Relaxed structures: ZrSn3S3Se5

In ZrSn3S3Se5, every Zr atom was replaced by Ti or Hf. Each began in the structure of ZrSn3S3Se5, and the atoms and the lattice relaxed within its symmetry.

TiSn3S3Se5 (Pm), held on the lattice of ZrSn3S3Se5, relaxed in PBE+D3(BJ) (VASP):
{"group": "Pm", "cell": {"a": 6.562, "b": 3.749, "c": 11.921, "beta": 90.97}, "sites": [["S", "1a", 0.3272, 0, 0.3715], ["S", "1a", 0.679, 0, 0.1202], ["S", "1b", 0.1624, 0.5, 0.122], ["Se", "1a", 0.2967, 0, 0.8779], ["Se", "1a", 0.6694, 0, 0.6299], ["Se", "1b", 0.17, 0.5, 0.6299], ["Se", "1b", 0.828, 0.5, 0.358], ["Se", "1b", 0.8588, 0.5, 0.8824], ["Sn", "1a", 0, 0, 0.4941], ["Sn", "1b", 0.4966, 0.5, 0.4933], ["Sn", "1b", 0.5111, 0.5, 0.9934], ["Ti", "1a", 0.0009, 0, 0.0275]]}
